Relaxed structures: Sc3ZrPd12

One point defect at a time was put into Sc3ZrPd12: Sc vacancy (site 2 of 2); Zr-on-Pd antisite (site 2 of 5); Pd vacancy (site 4 of 5). The perfect cell has 32 atoms. Its lattice was held, and the atoms relaxed.

Sc3ZrPd12 (P4/mmm), relaxed in r2SCAN:
{"group": "P4/mmm", "cell": {"a": 3.98, "c": 15.916}, "sites": [["Pd", "1c", 0.5, 0.5, 0], ["Pd", "1d", 0.5, 0.5, 0.5], ["Pd", "2h", 0.5, 0.5, 0.2502], ["Pd", "4i", 0, 0.5, 0.125], ["Pd", "4i", 0, 0.5, 0.3753], ["Sc", "1a", 0, 0, 0], ["Sc", "2g", 0, 0, 0.2478], ["Zr", "1b", 0, 0, 0.5]]}

Sc3ZrPd12 (P4/mmm), relaxed in PBEsol:
{"group": "P4/mmm", "cell": {"a": 3.95, "c": 15.781}, "sites": [["Pd", "1c", 0.5, 0.5, 0], ["Pd", "1d", 0.5, 0.5, 0.5], ["Pd", "2h", 0.5, 0.5, 0.25], ["Pd", "4i", 0, 0.5, 0.1248], ["Pd", "4i", 0, 0.5, 0.3751], ["Sc", "1a", 0, 0, 0], ["Sc", "2g", 0, 0, 0.2478], ["Zr", "1b", 0, 0, 0.5]]}

A neutral Sc vacancy (site 2 of 2) in Sc3ZrPd12 (P4/mmm), 32-atom cell, relaxed in r2SCAN:
{"group": "I4mm", "cell": {"a": 5.628, "c": 31.833}, "sites": [["Pd", "4b", 0, 0.5, 0.0012], ["Pd", "4b", 0, 0.5, 0.1249], ["Pd", "4b", 0, 0.5, 0.249], ["Pd", "4b", 0, 0.5, 0.375], ["Pd", "8c", 0.2464, 0.2464, 0.0642], ["Pd", "8c", 0.2468, 0.2468, 0.186], ["Pd", "8c", 0.2491, 0.2491, 0.8117], ["Pd", "8c", 0.2491, 0.2491, 0.4382], ["Sc", "2a", 0, 0, 0.3752], ["Sc", "2a", 0, 0, 0.5041], ["Sc", "2a", 0, 0, 0.6242], ["Sc", "2a", 0, 0, 0.8765], ["Sc", "2a", 0, 0, 0.9999], ["Zr", "2a", 0, 0, 0.2501], ["Zr", "2a", 0, 0, 0.7459]]}

A neutral Sc vacancy (site 2 of 2) in Sc3ZrPd12 (P4/mmm), 32-atom cell, relaxed in PBEsol:
{"group": "I4mm", "cell": {"a": 5.586, "c": 31.562}, "sites": [["Pd", "4b", 0, 0.5, 0.0013], ["Pd", "4b", 0, 0.5, 0.1248], ["Pd", "4b", 0, 0.5, 0.2489], ["Pd", "4b", 0, 0.5, 0.375], ["Pd", "8c", 0.2463, 0.2463, 0.0644], ["Pd", "8c", 0.2468, 0.2468, 0.1857], ["Pd", "8c", 0.2492, 0.2492, 0.8117], ["Pd", "8c", 0.2493, 0.2493, 0.4384], ["Sc", "2a", 0, 0, 0.0003], ["Sc", "2a", 0, 0, 0.3754], ["Sc", "2a", 0, 0, 0.5039], ["Sc", "2a", 0, 0, 0.6242], ["Sc", "2a", 0, 0, 0.8764], ["Zr", "2a", 0, 0, 0.2496], ["Zr", "2a", 0, 0, 0.746]]}

A neutral Zr-on-Pd antisite (site 2 of 5) in Sc3ZrPd12 (P4/mmm), 32-atom cell, relaxed in r2SCAN:
{"group": "I4/mmm", "cell": {"a": 5.628, "c": 31.833}, "sites": [["Pd", "2a", 0, 0, 0], ["Pd", "4e", 0, 0, 0.1261], ["Pd", "4e", 0, 0, 0.2499], ["Pd", "4e", 0, 0, 0.3758], ["Pd", "16m", 0.2467, 0.2467, 0.0629], ["Pd", "16m", 0.2492, 0.2492, 0.3123], ["Sc", "4d", 0, 0.5, 0.25], ["Sc", "8g", 0, 0.5, 0.1281], ["Zr", "2b", 0, 0, 0.5], ["Zr", "4c", 0, 0.5, 0]]}

A neutral Zr-on-Pd antisite (site 2 of 5) in Sc3ZrPd12 (P4/mmm), 32-atom cell, relaxed in PBEsol:
{"group": "I4/mmm", "cell": {"a": 5.586, "c": 31.562}, "sites": [["Pd", "2a", 0, 0, 0], ["Pd", "4e", 0, 0, 0.126], ["Pd", "4e", 0, 0, 0.2499], ["Pd", "4e", 0, 0, 0.3757], ["Pd", "16m", 0.2468, 0.2468, 0.0629], ["Pd", "16m", 0.2493, 0.2493, 0.3123], ["Sc", "4d", 0, 0.5, 0.25], ["Sc", "8g", 0, 0.5, 0.1279], ["Zr", "2b", 0, 0, 0.5], ["Zr", "4c", 0, 0.5, 0]]}

A neutral Pd vacancy (site 4 of 5) in Sc3ZrPd12 (P4/mmm), 32-atom cell, relaxed in r2SCAN:
31
Lattice="-3.9796 3.9796 0 -3.9796 -3.9796 0 3.9796 0 15.9163" pbc="T T T"
Sc -3.98 -3.948 0.023
Pd -5.955 -1.99 0.046
Pd -2.004 -1.99 0.046
Sc -3.98 -0.032 0.023
Pd -5.969 0 1.992
Pd -1.99 0 1.992
Pd -3.98 1.99 1.993
Pd -1.995 -1.99 3.944
Sc -3.98 -0.046 3.912
Sc 0 0.046 3.912
Pd -1.985 1.99 3.944
Pd -3.98 -1.99 5.946
Pd -5.969 0 5.942
Pd -1.99 0 5.942
Pd -3.98 1.99 5.943
Pd -1.991 -1.99 7.941
Zr -3.98 0.005 7.95
Zr 0 -0.005 7.95
Pd -1.988 1.99 7.941
Pd 0 -1.99 9.944
Pd -1.99 0 9.94
Pd 1.99 0 9.94
Pd 0 1.99 9.937
Pd -1.99 -1.99 11.949
Pd -1.989 1.99 11.949
Sc -3.98 -0.004 11.984
Sc 0 0.004 11.984
Pd 0 -1.99 13.955
Pd -1.99 0 13.96
Pd 1.99 0 13.96
Pd 0 1.99 13.963

A neutral Pd vacancy (site 4 of 5) in Sc3ZrPd12 (P4/mmm), 32-atom cell, relaxed in PBEsol:
31
Lattice="-3.95 3.95 0 -3.95 -3.95 0 3.95 0 15.7808" pbc="T T T"
Sc -3.95 -3.913 0.03
Pd -1.982 -1.975 0.042
Sc -3.95 -0.037 0.03
Pd -1.968 1.975 0.042
Pd -5.925 0 1.973
Pd -1.975 0 1.973
Pd -3.95 1.975 1.974
Pd -1.973 -1.975 3.91
Sc -3.95 -0.051 3.874
Sc 0 0.051 3.874
Pd -1.977 1.975 3.91
Pd -3.95 -1.975 5.893
Pd -5.925 0 5.887
Pd -1.975 0 5.887
Pd -3.95 1.975 5.89
Pd -1.976 -1.975 7.873
Zr -3.95 0.005 7.881
Zr 0 -0.005 7.881
Pd -1.974 1.975 7.873
Pd 0 -1.975 9.862
Pd -1.975 0 9.858
Pd 1.975 0 9.858
Pd 0 1.975 9.854
Pd -1.976 -1.975 11.85
Pd -1.974 1.975 11.85
Sc -3.95 -0.004 11.881
Sc 0 0.004 11.881
Pd 0 -1.975 13.838
Pd -1.975 0 13.844
Pd 1.975 0 13.844
Pd 0 1.975 13.845
